Relaxed structures: ZrTiMo2Si4

In ZrTiMo2Si4, every Ti atom was replaced by V or Hf. Each began in the structure of ZrTiMo2Si4, and the atoms and the lattice relaxed within its symmetry.

ZrTiMo2Si4 (Pmm2), relaxed in PBE (GPAW):
{"group": "Pmm2", "cell": {"a": 3.025, "b": 7.972, "c": 5.255}, "sites": [["Mo", "1b", 0, 0.5, 0.9659], ["Mo", "1d", 0.5, 0.5, 0.4695], ["Si", "2g", 0, 0.2625, 0.6243], ["Si", "2h", 0.5, 0.2676, 0.1437], ["Ti", "1c", 0.5, 0, 0.4669], ["Zr", "1a", 0, 0, 0.9678]]}

ZrTiMo2Si4 (Pmm2), relaxed in optB88-vdW (CP2K):
{"group": "Pmm2", "cell": {"a": 3.086, "b": 7.828, "c": 5.346}, "sites": [["Mo", "1b", 0, 0.5, 0.966], ["Mo", "1d", 0.5, 0.5, 0.47], ["Si", "2g", 0, 0.2628, 0.6241], ["Si", "2h", 0.5, 0.2691, 0.1432], ["Ti", "1c", 0.5, 0, 0.4671], ["Zr", "1a", 0, 0, 0.9683]]}

ZrVMo2Si4 (Pmm2), relaxed in PBEsol (VASP):
{"group": "Pmm2", "cell": {"a": 2.971, "b": 7.81, "c": 5.161}, "sites": [["Mo", "1b", 0, 0.5, 0.9648], ["Mo", "1d", 0.5, 0.5, 0.4713], ["Si", "2g", 0, 0.2544, 0.6178], ["Si", "2h", 0.5, 0.265, 0.1496], ["V", "1c", 0.5, 0, 0.4668], ["Zr", "1a", 0, 0, 0.9684]]}

ZrVMo2Si4 (Pmm2), relaxed in optB88-vdW (CP2K):
{"group": "Pmm2", "cell": {"a": 3.105, "b": 7.674, "c": 5.268}, "sites": [["Mo", "1b", 0, 0.5, 0.9668], ["Mo", "1d", 0.5, 0.5, 0.475], ["Si", "2g", 0, 0.253, 0.6152], ["Si", "2h", 0.5, 0.2677, 0.1452], ["V", "1c", 0.5, 0, 0.47], ["Zr", "1a", 0, 0, 0.9734]]}

ZrHfMo2Si4 (Pmm2), relaxed in PBE (GPAW):
{"group": "Pmm2", "cell": {"a": 3.1, "b": 7.961, "c": 5.385}, "sites": [["Hf", "1c", 0.5, 0, 0.4667], ["Mo", "1b", 0, 0.5, 0.9672], ["Mo", "1d", 0.5, 0.5, 0.4675], ["Si", "2g", 0, 0.2709, 0.6328], ["Si", "2h", 0.5, 0.2715, 0.1358], ["Zr", "1a", 0, 0, 0.9674]]}

ZrHfMo2Si4 (Pmm2), relaxed in PBEsol (VASP):
{"group": "Pmm2", "cell": {"a": 3.044, "b": 7.99, "c": 5.288}, "sites": [["Hf", "1c", 0.5, 0, 0.4667], ["Mo", "1b", 0, 0.5, 0.9673], ["Mo", "1d", 0.5, 0.5, 0.4679], ["Si", "2g", 0, 0.2702, 0.6323], ["Si", "2h", 0.5, 0.2711, 0.136], ["Zr", "1a", 0, 0, 0.9675]]}

ZrHfMo2Si4 (Pmm2), relaxed in r2SCAN (VASP):
{"group": "Pmm2", "cell": {"a": 3.105, "b": 7.859, "c": 5.407}, "sites": [["Hf", "1c", 0.5, 0, 0.466], ["Mo", "1b", 0, 0.5, 0.9664], ["Mo", "1d", 0.5, 0.5, 0.4671], ["Si", "2g", 0, 0.2715, 0.6325], ["Si", "2h", 0.5, 0.2727, 0.1371], ["Zr", "1a", 0, 0, 0.9672]]}

ZrHfMo2Si4 (Pmm2), relaxed in optB88-vdW (CP2K):
{"group": "Pmm2", "cell": {"a": 3.153, "b": 7.827, "c": 5.468}, "sites": [["Hf", "1c", 0.5, 0, 0.4666], ["Mo", "1b", 0, 0.5, 0.9669], ["Mo", "1d", 0.5, 0.5, 0.4675], ["Si", "2g", 0, 0.2717, 0.6326], ["Si", "2h", 0.5, 0.2727, 0.136], ["Zr", "1a", 0, 0, 0.9679]]}

ZrVMo2Si4 (Pmm2), held on the lattice of ZrTiMo2Si4, relaxed in PBE (GPAW):
{"group": "Pmm2", "cell": {"a": 3.025, "b": 7.972, "c": 5.255}, "sites": [["Mo", "1b", 0, 0.5, 0.9652], ["Mo", "1d", 0.5, 0.5, 0.4708], ["Si", "2g", 0, 0.2559, 0.6181], ["Si", "2h", 0.5, 0.2662, 0.1489], ["V", "1c", 0.5, 0, 0.4677], ["Zr", "1a", 0, 0, 0.9683]]}

ZrVMo2Si4 (Pmm2), held on the lattice of ZrTiMo2Si4, relaxed in PBEsol (VASP):
{"group": "Pmm2", "cell": {"a": 2.983, "b": 7.968, "c": 5.179}, "sites": [["Mo", "1b", 0, 0.5, 0.965], ["Mo", "1d", 0.5, 0.5, 0.4708], ["Si", "2g", 0, 0.2557, 0.618], ["Si", "2h", 0.5, 0.2659, 0.1493], ["V", "1c", 0.5, 0, 0.4674], ["Zr", "1a", 0, 0, 0.9683]]}

ZrVMo2Si4 (Pmm2), held on the lattice of ZrTiMo2Si4, relaxed in optB88-vdW (CP2K):
{"group": "Pmm2", "cell": {"a": 3.086, "b": 7.827, "c": 5.347}, "sites": [["Mo", "1b", 0, 0.5, 0.9652], ["Mo", "1d", 0.5, 0.5, 0.4716], ["Si", "2g", 0, 0.2551, 0.618], ["Si", "2h", 0.5, 0.2679, 0.1472], ["V", "1c", 0.5, 0, 0.4689], ["Zr", "1a", 0, 0, 0.9699]]}
